CrFe3 (R-3m)

CrFe3 was derived from CrNi3 (R-3m) by replacing Ni by Fe.

Structure relaxed by PBE in the program VASP. Relaxed separately: the machine-learned potential PET-OMat-S.

Computing times, on virtual CPUs of a shared server
Method | k-points | One run
PBE (VASP) | 15×15×15 | 2.6 min on 4 CPUs
r2SCAN (VASP) | 15×15×15 | 7.7 min on 8 CPUs
PET-OMat-S | n/a | under 1 s on 1 CPU
One run is the wall time to compute the 4-atom cell from scratch, at fixed geometry with those k-points, plus any analysis of its bands, orbitals and charges, which differs between methods.

The density of states is a broadened average over interpolated bands, and can be 20% or more from the value at the Fermi level itself. The Fermi velocity is from interpolated bands, which at times puts it 10 to 20% too low. Bulk CrFe3 was computed with parallel spins. At its relaxed geometry under PBE, one antiparallel start ends about 15 meV per magnetic atom lower, so the moment, gap and stability given are not the ground state's.

{"space_group": "R-3m (No. 166, hexagonal axes)", "abc_angstrom": [2.486, 2.486, 24.523], "angles": [90, 90, 120], "sites": [["Cr", "3a", 0, 0, 0], ["Fe", "6c", 0, 0, 0.2502], ["Fe", "3b", 0, 0, 0.5]]}

At 0 K, PET-OMat-S finds no imaginary vibration in a supercell of 64 atoms. In PBE it is unstable against its elements.

Property | PBE | PET-OMat-S
Formation energy (eV/atom) | 0.162 | 0.151
Spin moment per atom (μB) | 0.86 | n/a
Volume per atom (Å³) | 10.94 | 10.77
Bulk modulus (GPa) | n/a | 99
Density of states at E_F (states/eV per atom) | 1.40 | n/a
Mean Fermi velocity (10⁵ m/s) | 3.0 | n/a

It has no band gap in PBE, and the states at the Fermi level are mainly Fe d. In Quantum ESPRESSO, PBE gives a spin moment per atom of 0.96 μB.